Relaxed structures: MnFeNi4Ga2

A uniaxial stress strained MnFeNi4Ga2 along [001]. Positive strain is tensile. The atoms and the rest of the lattice relaxed, so that the only stress is the imposed one.

MnFeNi4Ga2 (P4/mmm), spin-polarized, relaxed in r2SCAN:
{"group": "P4/mmm", "cell": {"a": 3.808, "c": 6.519}, "sites": [["Fe", "1d", 0.5, 0.5, 0.5], ["Ga", "1b", 0, 0, 0.5], ["Ga", "1c", 0.5, 0.5, 0], ["Mn", "1a", 0, 0, 0], ["Ni", "4i", 0, 0.5, 0.2562]]}

MnFeNi4Ga2 (P4/mmm), spin-polarized, relaxed in HISS (doubtful: it relaxed to a cell whose proportions differ from the given one's by over 8%):
{"group": "P4/mmm", "cell": {"a": 3.989, "c": 6.107}, "sites": [["Fe", "1d", 0.5, 0.5, 0.5], ["Ga", "1b", 0, 0, 0.5], ["Ga", "1c", 0.5, 0.5, 0], ["Mn", "1a", 0, 0, 0], ["Ni", "4i", 0, 0.5, 0.2579]]}

MnFeNi4Ga2 (P4/mmm), spin-polarized, relaxed in HSE06 (doubtful: it relaxed to a cell whose proportions differ from the given one's by over 8%):
{"group": "P4/mmm", "cell": {"a": 3.953, "c": 6.237}, "sites": [["Fe", "1d", 0.5, 0.5, 0.5], ["Ga", "1b", 0, 0, 0.5], ["Ga", "1c", 0.5, 0.5, 0], ["Mn", "1a", 0, 0, 0], ["Ni", "4i", 0, 0.5, 0.26]]}

MnFeNi4Ga2 (P4/mmm), +1% uniaxial strain along [001], spin-polarized, relaxed in r2SCAN:
{"group": "P4/mmm", "cell": {"a": 3.791, "c": 6.584}, "sites": [["Fe", "1d", 0.5, 0.5, 0.5], ["Ga", "1b", 0, 0, 0.5], ["Ga", "1c", 0.5, 0.5, 0], ["Mn", "1a", 0, 0, 0], ["Ni", "4i", 0, 0.5, 0.2561]]}

MnFeNi4Ga2 (P4/mmm), +1% uniaxial strain along [001], spin-polarized, relaxed in PBEsol:
{"group": "P4/mmm", "cell": {"a": 3.666, "c": 6.821}, "sites": [["Fe", "1d", 0.5, 0.5, 0.5], ["Ga", "1b", 0, 0, 0.5], ["Ga", "1c", 0.5, 0.5, 0], ["Mn", "1a", 0, 0, 0], ["Ni", "4i", 0, 0.5, 0.2506]]}

MnFeNi4Ga2 (P4/mmm), +1% uniaxial strain along [001], spin-polarized, relaxed in HISS (doubtful: it relaxed to a cell whose proportions differ from the given one's by over 8%):
{"group": "P4/mmm", "cell": {"a": 3.972, "c": 6.169}, "sites": [["Fe", "1d", 0.5, 0.5, 0.5], ["Ga", "1b", 0, 0, 0.5], ["Ga", "1c", 0.5, 0.5, 0], ["Mn", "1a", 0, 0, 0], ["Ni", "4i", 0, 0.5, 0.2582]]}

MnFeNi4Ga2 (P4/mmm), +1% uniaxial strain along [001], spin-polarized, relaxed in HSE06 (doubtful: it relaxed to a cell whose proportions differ from the given one's by over 8%):
{"group": "P4/mmm", "cell": {"a": 3.937, "c": 6.298}, "sites": [["Fe", "1d", 0.5, 0.5, 0.5], ["Ga", "1b", 0, 0, 0.5], ["Ga", "1c", 0.5, 0.5, 0], ["Mn", "1a", 0, 0, 0], ["Ni", "4i", 0, 0.5, 0.2603]]}

MnFeNi4Ga2 (P4/mmm), +2% uniaxial strain along [001], spin-polarized, relaxed in r2SCAN:
{"group": "P4/mmm", "cell": {"a": 3.775, "c": 6.65}, "sites": [["Fe", "1d", 0.5, 0.5, 0.5], ["Ga", "1b", 0, 0, 0.5], ["Ga", "1c", 0.5, 0.5, 0], ["Mn", "1a", 0, 0, 0], ["Ni", "4i", 0, 0.5, 0.256]]}

MnFeNi4Ga2 (P4/mmm), +2% uniaxial strain along [001], spin-polarized, relaxed in PBEsol:
{"group": "P4/mmm", "cell": {"a": 3.65, "c": 6.889}, "sites": [["Fe", "1d", 0.5, 0.5, 0.5], ["Ga", "1b", 0, 0, 0.5], ["Ga", "1c", 0.5, 0.5, 0], ["Mn", "1a", 0, 0, 0], ["Ni", "4i", 0, 0.5, 0.2505]]}

MnFeNi4Ga2 (P4/mmm), +2% uniaxial strain along [001], spin-polarized, relaxed in HISS (doubtful: it relaxed to a cell whose proportions differ from the given one's by over 8%):
{"group": "P4/mmm", "cell": {"a": 3.957, "c": 6.23}, "sites": [["Fe", "1d", 0.5, 0.5, 0.5], ["Ga", "1b", 0, 0, 0.5], ["Ga", "1c", 0.5, 0.5, 0], ["Mn", "1a", 0, 0, 0], ["Ni", "4i", 0, 0.5, 0.2582]]}

MnFeNi4Ga2 (P4/mmm), +2% uniaxial strain along [001], spin-polarized, relaxed in HSE06 (doubtful: it relaxed to a cell whose proportions differ from the given one's by over 8%):
{"group": "P4/mmm", "cell": {"a": 3.92, "c": 6.361}, "sites": [["Fe", "1d", 0.5, 0.5, 0.5], ["Ga", "1b", 0, 0, 0.5], ["Ga", "1c", 0.5, 0.5, 0], ["Mn", "1a", 0, 0, 0], ["Ni", "4i", 0, 0.5, 0.2605]]}

MnFeNi4Ga2 (P4/mmm), +3% uniaxial strain along [001], spin-polarized, relaxed in r2SCAN:
{"group": "P4/mmm", "cell": {"a": 3.759, "c": 6.715}, "sites": [["Fe", "1d", 0.5, 0.5, 0.5], ["Ga", "1b", 0, 0, 0.5], ["Ga", "1c", 0.5, 0.5, 0], ["Mn", "1a", 0, 0, 0], ["Ni", "4i", 0, 0.5, 0.2559]]}

MnFeNi4Ga2 (P4/mmm), +3% uniaxial strain along [001], spin-polarized, relaxed in PBEsol:
{"group": "P4/mmm", "cell": {"a": 3.636, "c": 6.956}, "sites": [["Fe", "1d", 0.5, 0.5, 0.5], ["Ga", "1b", 0, 0, 0.5], ["Ga", "1c", 0.5, 0.5, 0], ["Mn", "1a", 0, 0, 0], ["Ni", "4i", 0, 0.5, 0.2504]]}

MnFeNi4Ga2 (P4/mmm), +3% uniaxial strain along [001], spin-polarized, relaxed in HISS (doubtful: it relaxed to a cell whose proportions differ from the given one's by over 8%):
{"group": "P4/mmm", "cell": {"a": 3.942, "c": 6.292}, "sites": [["Fe", "1d", 0.5, 0.5, 0.5], ["Ga", "1b", 0, 0, 0.5], ["Ga", "1c", 0.5, 0.5, 0], ["Mn", "1a", 0, 0, 0], ["Ni", "4i", 0, 0.5, 0.2582]]}

MnFeNi4Ga2 (P4/mmm), +3% uniaxial strain along [001], spin-polarized, relaxed in HSE06 (doubtful: it relaxed to a cell whose proportions differ from the given one's by over 8%):
{"group": "P4/mmm", "cell": {"a": 3.902, "c": 6.423}, "sites": [["Fe", "1d", 0.5, 0.5, 0.5], ["Ga", "1b", 0, 0, 0.5], ["Ga", "1c", 0.5, 0.5, 0], ["Mn", "1a", 0, 0, 0], ["Ni", "4i", 0, 0.5, 0.2606]]}

MnFeNi4Ga2 (P4/mmm), +3% uniaxial strain along [001], other dimensions held, spin-polarized, relaxed in r2SCAN:
{"group": "P4/mmm", "cell": {"a": 3.808, "c": 6.715}, "sites": [["Fe", "1d", 0.5, 0.5, 0.5], ["Ga", "1b", 0, 0, 0.5], ["Ga", "1c", 0.5, 0.5, 0], ["Mn", "1a", 0, 0, 0], ["Ni", "4i", 0, 0.5, 0.2566]]}

MnFeNi4Ga2 (P4/mmm), +3% uniaxial strain along [001], other dimensions held, spin-polarized, relaxed in PBEsol:
{"group": "P4/mmm", "cell": {"a": 3.682, "c": 6.956}, "sites": [["Fe", "1d", 0.5, 0.5, 0.5], ["Ga", "1b", 0, 0, 0.5], ["Ga", "1c", 0.5, 0.5, 0], ["Mn", "1a", 0, 0, 0], ["Ni", "4i", 0, 0.5, 0.2507]]}

MnFeNi4Ga2 (P4/mmm), +3% uniaxial strain along [001], other dimensions held, spin-polarized, relaxed in HISS (doubtful: it relaxed to a cell whose proportions differ from the given one's by over 8%):
{"group": "P4/mmm", "cell": {"a": 3.988, "c": 6.292}, "sites": [["Fe", "1d", 0.5, 0.5, 0.5], ["Ga", "1b", 0, 0, 0.5], ["Ga", "1c", 0.5, 0.5, 0], ["Mn", "1a", 0, 0, 0], ["Ni", "4i", 0, 0.5, 0.2583]]}

MnFeNi4Ga2 (P4/mmm), +3% uniaxial strain along [001], other dimensions held, spin-polarized, relaxed in HSE06 (doubtful: it relaxed to a cell whose proportions differ from the given one's by over 8%):
{"group": "P4/mmm", "cell": {"a": 3.953, "c": 6.423}, "sites": [["Fe", "1d", 0.5, 0.5, 0.5], ["Ga", "1b", 0, 0, 0.5], ["Ga", "1c", 0.5, 0.5, 0], ["Mn", "1a", 0, 0, 0], ["Ni", "4i", 0, 0.5, 0.2614]]}
